Relaxed structures: TaTiCN

Superlattices of TaTiCN and TaWCN were built with (0001) interfaces. Each has n planes of Ti and then n of W, and n was varied. Each stands free: its atoms and lattice relaxed, so the two kinds of layer share one in-plane lattice. The two pure crystals are given unstrained, in the same structure.

Ta2TiWC2N2 (P3m1), 2 + 2 superlattice, relaxed in PBE (VASP):
{"group": "P3m1", "cell": {"a": 2.984, "c": 22.548}, "sites": [["C", "1b", "1/3", "2/3", 0.1839], ["C", "1b", "1/3", "2/3", 0.4402], ["C", "1b", "1/3", "2/3", 0.6881], ["C", "1b", "1/3", "2/3", 0.9309], ["N", "1c", "2/3", "1/3", 0.0581], ["N", "1c", "2/3", "1/3", 0.3141], ["N", "1c", "2/3", "1/3", 0.5696], ["N", "1c", "2/3", "1/3", 0.8129], ["Ta", "1a", 0, 0, 0.2497], ["Ta", "1a", 0, 0, 0.5061], ["Ta", "1a", 0, 0, 0.7497], ["Ta", "1a", 0, 0, 0.9931], ["Ti", "1a", 0, 0, 0.6291], ["Ti", "1a", 0, 0, 0.872], ["W", "1a", 0, 0, 0.1229], ["W", "1a", 0, 0, 0.3796]]}
